Computed properties of Mg2Hg2Se3Te (Cm)

This crystal was built from Mg2Cd2Se3Te (Cm; itself made from CdSe by substitution) by replacing Cd by Hg.

Structure relaxed by PBE in the program VASP. Also run on that structure: the hybrid HSE06@PBE (GPAW) and GLLB-SC (GPAW). Relaxed separately: the machine-learned potential PET-MAD-S 1.6.

Computing times, on virtual CPUs of a shared server
Method | k-points | One run
PBE (VASP) | 6×6×3 | not given
GLLB-SC (GPAW) | 6×6×3 | 4 min on 2 CPUs
HSE06@PBE (GPAW) | 3×3×2 | 3.6 min on 2 CPUs
PET-MAD-S 1.6 | n/a | under 1 s on 1 CPU
One run is the wall time to compute the 8-atom cell from scratch, at fixed geometry with those k-points, plus any analysis of its bands, orbitals and charges, which differs between methods.

Spin-orbit coupling is left out of the properties listed below, though the crystal holds Hg and Te.

The crystal is monoclinic (Cm). Its primitive cell in extended XYZ format, in Å:
8
Lattice="-7.6645 0.0066 -0.0043 -6.38 -4.2474 -0.0043 1.3174 0.3978 7.4524" pbc="T T T"
Mg -6.56 -1.981 3.745
Mg -2.424 -0.732 5.722
Se -7.604 -2.296 1.366
Se -0.027 -0.008 5.061
Se -10.093 -3.048 6.884
Hg -12.655 -3.821 7.389
Hg -10.177 -3.073 1.821
Te -3.891 -1.175 3.374

Mg has 3 Se at 2.59 to 2.63 and 1 Te at 2.80 to 2.81 Å.

Property | Method and value
Band gap (eV) | PBE gives 0.30, HSE06@PBE gives 0.99, GLLB-SC gives 1.03
Formation energy (eV/atom) | PBE gives −0.654, PET-MAD-S 1.6 gives −0.790
Volume per atom (Å³) | PBE gives 30.36, PET-MAD-S 1.6 gives 29.56
Bulk modulus (GPa) | PET-MAD-S 1.6 gives 43
Harmonic-mean electron mass (m_e) | PBE gives 0.072, GLLB-SC gives 0.134
Highest TO phonon at Γ (cm⁻¹) | PBE gives 274, PET-MAD-S 1.6 gives 287

In PBE the gap is direct; the conduction edge is mainly Hg s and Se s.

At 0 K, PBE finds no imaginary vibration at the zone centre.